Relaxed structures: ZrTa2C

In ZrTa2C, every Ta atom was replaced by Nb or Mo. Each began in the structure of ZrTa2C, and the atoms and the lattice relaxed within its symmetry.

ZrTa2C (Cmmm), relaxed in r2SCAN+SOC (our DFT code):
{"group": "Cmmm", "cell": {"a": 4.837, "b": 8.724, "c": 3.082}, "sites": [["C", "2b", 0, 0.5, 0], ["Ta", "4j", 0, 0.3297, 0.5], ["Zr", "2a", 0, 0, 0]]}

ZrNb2C (Cmmm), relaxed in PBEsol (our DFT code):
{"group": "Cmmm", "cell": {"a": 4.733, "b": 8.726, "c": 3.077}, "sites": [["C", "2b", 0, 0.5, 0], ["Nb", "4j", 0, 0.3286, 0.5], ["Zr", "2a", 0, 0, 0]]}

ZrNb2C (Cmmm), relaxed in SG4 (VASP):
{"group": "Cmmm", "cell": {"a": 4.737, "b": 8.734, "c": 3.074}, "sites": [["C", "2b", 0, 0.5, 0], ["Nb", "4j", 0, 0.3293, 0.5], ["Zr", "2a", 0, 0, 0]]}

ZrNb2C (Cmmm), relaxed in r2SCAN+SOC (our DFT code):
{"group": "Cmmm", "cell": {"a": 4.795, "b": 8.799, "c": 3.104}, "sites": [["C", "2b", 0, 0.5, 0], ["Nb", "4j", 0, 0.3296, 0.5], ["Zr", "2a", 0, 0, 0]]}

ZrMo2C (Cmmm), unstable to distortion according to a learned potential, relaxed in PBEsol (our DFT code):
{"group": "Cmmm", "cell": {"a": 4.617, "b": 8.344, "c": 3.03}, "sites": [["C", "2b", 0, 0.5, 0], ["Mo", "4j", 0, 0.3271, 0.5], ["Zr", "2a", 0, 0, 0]]}

ZrMo2C (Cmmm), unstable to distortion according to a learned potential, relaxed in SG4 (VASP):
{"group": "Cmmm", "cell": {"a": 4.619, "b": 8.355, "c": 3.029}, "sites": [["C", "2b", 0, 0.5, 0], ["Mo", "4j", 0, 0.3275, 0.5], ["Zr", "2a", 0, 0, 0]]}

ZrMo2C (Cmmm), unstable to distortion according to a learned potential, relaxed in r2SCAN+SOC (our DFT code):
{"group": "Cmmm", "cell": {"a": 4.652, "b": 8.385, "c": 3.071}, "sites": [["C", "2b", 0, 0.5, 0], ["Mo", "4j", 0, 0.3272, 0.5], ["Zr", "2a", 0, 0, 0]]}

ZrMo2C (Cmmm), held on the lattice of ZrTa2C, relaxed in r2SCAN (our DFT code):
{"group": "Cmmm", "cell": {"a": 4.835, "b": 8.731, "c": 3.083}, "sites": [["C", "2b", 0, 0.5, 0], ["Mo", "4j", 0, 0.331, 0.5], ["Zr", "2a", 0, 0, 0]]}

ZrMo2C (Cmmm), held on the lattice of ZrTa2C, relaxed in PBEsol (our DFT code):
{"group": "Cmmm", "cell": {"a": 4.778, "b": 8.705, "c": 3.057}, "sites": [["C", "2b", 0, 0.5, 0], ["Mo", "4j", 0, 0.3315, 0.5], ["Zr", "2a", 0, 0, 0]]}

ZrMo2C (Cmmm), held on the lattice of ZrTa2C, relaxed in SG4 (VASP):
{"group": "Cmmm", "cell": {"a": 4.781, "b": 8.716, "c": 3.061}, "sites": [["C", "2b", 0, 0.5, 0], ["Mo", "4j", 0, 0.3321, 0.5], ["Zr", "2a", 0, 0, 0]]}

ZrMo2C (Cmmm), held on the lattice of ZrTa2C, relaxed in r2SCAN+SOC (our DFT code):
{"group": "Cmmm", "cell": {"a": 4.837, "b": 8.724, "c": 3.082}, "sites": [["C", "2b", 0, 0.5, 0], ["Mo", "4j", 0, 0.3309, 0.5], ["Zr", "2a", 0, 0, 0]]}
